Relaxed structures: Al2AsSb

One point defect at a time was put into Al2AsSb: Al vacancy (next to 3 As and 1 Sb); Sb-on-Al antisite (next to 3 As and 1 Sb); Al vacancy (next to 1 As and 3 Sb). The perfect cell has 28 atoms. Its lattice was held, and the atoms relaxed.

A neutral Al vacancy (next to 3 As and 1 Sb) in Al2AsSb (R3m), 28-atom cell, relaxed in r2SCAN (VASP):
{"group": "R3", "cell": {"a": 11.092, "c": 20.596}, "sites": [["Al", "3a", 0, 0, 0.3119], ["Al", "9b", 0.0442, 0.2272, 0.9752], ["Al", "9b", 0.0509, 0.2399, 0.463], ["Al", "9b", 0.1357, 0.7072, 0.7961], ["Al", "9b", 0.1427, 0.7144, 0.3159], ["As", "3a", 0, 0, 0.4301], ["As", "9b", 0.0412, 0.2348, 0.0951], ["As", "9b", 0.1418, 0.7143, 0.4333], ["Sb", "3a", 0, 0, 0.9093], ["Sb", "9b", 0.0468, 0.2368, 0.5943], ["Sb", "9b", 0.1431, 0.7157, 0.9272]]}

A neutral Al vacancy (next to 3 As and 1 Sb) in Al2AsSb (R3m), 28-atom cell, relaxed in PBEsol (VASP):
{"group": "R3", "cell": {"a": 11.081, "c": 20.571}, "sites": [["Al", "3a", 0, 0, 0.2597], ["Al", "9b", 0.0408, 0.801, 0.4421], ["Al", "9b", 0.0477, 0.8091, 0.9209], ["Al", "9b", 0.1446, 0.4253, 0.7758], ["Al", "9b", 0.1535, 0.4444, 0.2634], ["As", "3a", 0, 0, 0.141], ["As", "9b", 0.0456, 0.8157, 0.8023], ["As", "9b", 0.1402, 0.4323, 0.1429], ["Sb", "3a", 0, 0, 0.6697], ["Sb", "9b", 0.0497, 0.8089, 0.3108], ["Sb", "9b", 0.1435, 0.4299, 0.644]]}

A neutral Sb-on-Al antisite (next to 3 As and 1 Sb) in Al2AsSb (R3m), 28-atom cell, relaxed in r2SCAN (VASP):
{"group": "R3", "cell": {"a": 11.092, "c": 20.596}, "sites": [["Al", "3a", 0, 0, 0.3101], ["Al", "9b", 0.0392, 0.2295, 0.4667], ["Al", "9b", 0.0476, 0.2418, 0.9752], ["Al", "9b", 0.1385, 0.7161, 0.3106], ["Al", "9b", 0.1419, 0.704, 0.7976], ["As", "3a", 0, 0, 0.4293], ["As", "9b", 0.0392, 0.2347, 0.0948], ["As", "9b", 0.1172, 0.7235, 0.4286], ["Sb", "3a", 0, 0, 0.7903], ["Sb", "3a", 0, 0, 0.9305], ["Sb", "9b", 0.0469, 0.2345, 0.5965], ["Sb", "9b", 0.1454, 0.715, 0.9263]]}

A neutral Sb-on-Al antisite (next to 3 As and 1 Sb) in Al2AsSb (R3m), 28-atom cell, relaxed in PBEsol (VASP):
{"group": "R3", "cell": {"a": 11.081, "c": 20.571}, "sites": [["Al", "3a", 0, 0, 0.2612], ["Al", "9b", 0.0369, 0.8085, 0.4405], ["Al", "9b", 0.0496, 0.8055, 0.9271], ["Al", "9b", 0.1395, 0.425, 0.2633], ["Al", "9b", 0.142, 0.4376, 0.7712], ["As", "3a", 0, 0, 0.142], ["As", "9b", 0.0573, 0.7848, 0.8088], ["As", "9b", 0.1379, 0.4325, 0.1434], ["Sb", "3a", 0, 0, 0.6419], ["Sb", "3a", 0, 0, 0.7819], ["Sb", "9b", 0.0479, 0.8119, 0.3118], ["Sb", "9b", 0.1461, 0.4324, 0.6416]]}

A neutral Al vacancy (next to 1 As and 3 Sb) in Al2AsSb (R3m), 28-atom cell, spin-polarized, relaxed in r2SCAN (VASP):
{"group": "R3", "cell": {"a": 11.092, "c": 20.596}, "sites": [["Al", "3a", 0, 0, 0.5117], ["Al", "9b", 0.0454, 0.2266, 0.179], ["Al", "9b", 0.0585, 0.2491, 0.6902], ["Al", "9b", 0.1442, 0.7259, 0.0252], ["Al", "9b", 0.1456, 0.7145, 0.5119], ["As", "3a", 0, 0, 0.1349], ["As", "9b", 0.0501, 0.242, 0.8094], ["As", "9b", 0.1417, 0.7159, 0.1449], ["Sb", "3a", 0, 0, 0.6424], ["Sb", "9b", 0.0573, 0.2428, 0.3095], ["Sb", "9b", 0.1693, 0.7045, 0.6423]]}
